Relaxed structures: SnSi3

In SnSi3, every Sn atom was replaced by C, Ge or Pb. Each began in the structure of SnSi3, and the atoms and the lattice relaxed within its symmetry.

SnSi3 (P-6m2), relaxed in rMS-RPBEl (VASP):
{"group": "P-6m2", "cell": {"a": 4.041, "c": 13.43}, "sites": [["Si", "2h", "1/3", "2/3", 0.089], ["Si", "2h", "1/3", "2/3", 0.4125], ["Si", "2i", "2/3", "1/3", 0.1428], ["Sn", "2i", "2/3", "1/3", 0.3378]]}

SnSi3 (P-6m2), relaxed in HSE06 (our DFT code):
{"group": "P-6m2", "cell": {"a": 4.025, "c": 13.355}, "sites": [["Si", "2h", "1/3", "2/3", 0.0892], ["Si", "2h", "1/3", "2/3", 0.4122], ["Si", "2i", "2/3", "1/3", 0.1436], ["Sn", "2i", "2/3", "1/3", 0.3385]]}

CSi3 (P-6m2), relaxed in rMS-RPBEl (VASP):
{"group": "P-6m2", "cell": {"a": 3.439, "c": 11.723}, "sites": [["C", "2i", "2/3", "1/3", 0.351], ["Si", "2h", "1/3", "2/3", 0.099], ["Si", "2h", "1/3", "2/3", 0.3986], ["Si", "2i", "2/3", "1/3", 0.1869]]}

CSi3 (P-6m2), relaxed in HSE06 (our DFT code):
{"group": "P-6m2", "cell": {"a": 3.411, "c": 11.678}, "sites": [["C", "2i", "2/3", "1/3", 0.3512], ["Si", "2h", "1/3", "2/3", 0.0989], ["Si", "2h", "1/3", "2/3", 0.3987], ["Si", "2i", "2/3", "1/3", 0.1876]]}

GeSi3 (P-6m2), relaxed in rMS-RPBEl (VASP):
{"group": "P-6m2", "cell": {"a": 3.882, "c": 12.842}, "sites": [["Ge", "2i", "2/3", "1/3", 0.3417], ["Si", "2h", "1/3", "2/3", 0.0927], ["Si", "2h", "1/3", "2/3", 0.4074], ["Si", "2i", "2/3", "1/3", 0.1534]]}

GeSi3 (P-6m2), relaxed in HSE06 (our DFT code):
{"group": "P-6m2", "cell": {"a": 3.869, "c": 12.783}, "sites": [["Ge", "2i", "2/3", "1/3", 0.3426], ["Si", "2h", "1/3", "2/3", 0.0928], ["Si", "2h", "1/3", "2/3", 0.4077], ["Si", "2i", "2/3", "1/3", 0.1537]]}

PbSi3 (P-6m2), relaxed in r2SCAN (our DFT code):
{"group": "P-6m2", "cell": {"a": 4.072, "c": 13.597}, "sites": [["Pb", "2i", "2/3", "1/3", 0.3347], ["Si", "2h", "1/3", "2/3", 0.0877], ["Si", "2h", "1/3", "2/3", 0.4146], ["Si", "2i", "2/3", "1/3", 0.1381]]}

PbSi3 (P-6m2), relaxed in PBEsol (our DFT code):
{"group": "P-6m2", "cell": {"a": 4.056, "c": 13.547}, "sites": [["Pb", "2i", "2/3", "1/3", 0.3326], ["Si", "2h", "1/3", "2/3", 0.0876], ["Si", "2h", "1/3", "2/3", 0.4146], ["Si", "2i", "2/3", "1/3", 0.1359]]}

PbSi3 (P-6m2), relaxed in rMS-RPBEl (VASP):
{"group": "P-6m2", "cell": {"a": 4.084, "c": 13.634}, "sites": [["Pb", "2i", "2/3", "1/3", 0.3346], ["Si", "2h", "1/3", "2/3", 0.0877], ["Si", "2h", "1/3", "2/3", 0.4145], ["Si", "2i", "2/3", "1/3", 0.1378]]}

PbSi3 (P-6m2), relaxed in HSE06 (our DFT code):
{"group": "P-6m2", "cell": {"a": 4.067, "c": 13.545}, "sites": [["Pb", "2i", "2/3", "1/3", 0.3348], ["Si", "2h", "1/3", "2/3", 0.0879], ["Si", "2h", "1/3", "2/3", 0.4142], ["Si", "2i", "2/3", "1/3", 0.1382]]}

GeSi3 (P-6m2), held on the lattice of SnSi3, relaxed in r2SCAN (our DFT code):
{"group": "P-6m2", "cell": {"a": 4.027, "c": 13.379}, "sites": [["Ge", "2i", "2/3", "1/3", 0.3431], ["Si", "2h", "1/3", "2/3", 0.0927], ["Si", "2h", "1/3", "2/3", 0.4078], ["Si", "2i", "2/3", "1/3", 0.1537]]}

GeSi3 (P-6m2), held on the lattice of SnSi3, relaxed in PBEsol (our DFT code):
{"group": "P-6m2", "cell": {"a": 4.012, "c": 13.326}, "sites": [["Ge", "2i", "2/3", "1/3", 0.343], ["Si", "2h", "1/3", "2/3", 0.0927], ["Si", "2h", "1/3", "2/3", 0.4078], ["Si", "2i", "2/3", "1/3", 0.1536]]}

GeSi3 (P-6m2), held on the lattice of SnSi3, relaxed in rMS-RPBEl (VASP):
{"group": "P-6m2", "cell": {"a": 4.042, "c": 13.43}, "sites": [["Ge", "2i", "2/3", "1/3", 0.3438], ["Si", "2h", "1/3", "2/3", 0.0928], ["Si", "2h", "1/3", "2/3", 0.4082], ["Si", "2i", "2/3", "1/3", 0.1537]]}

GeSi3 (P-6m2), held on the lattice of SnSi3, relaxed in HSE06 (our DFT code):
{"group": "P-6m2", "cell": {"a": 4.025, "c": 13.355}, "sites": [["Ge", "2i", "2/3", "1/3", 0.3431], ["Si", "2h", "1/3", "2/3", 0.0927], ["Si", "2h", "1/3", "2/3", 0.4078], ["Si", "2i", "2/3", "1/3", 0.1535]]}
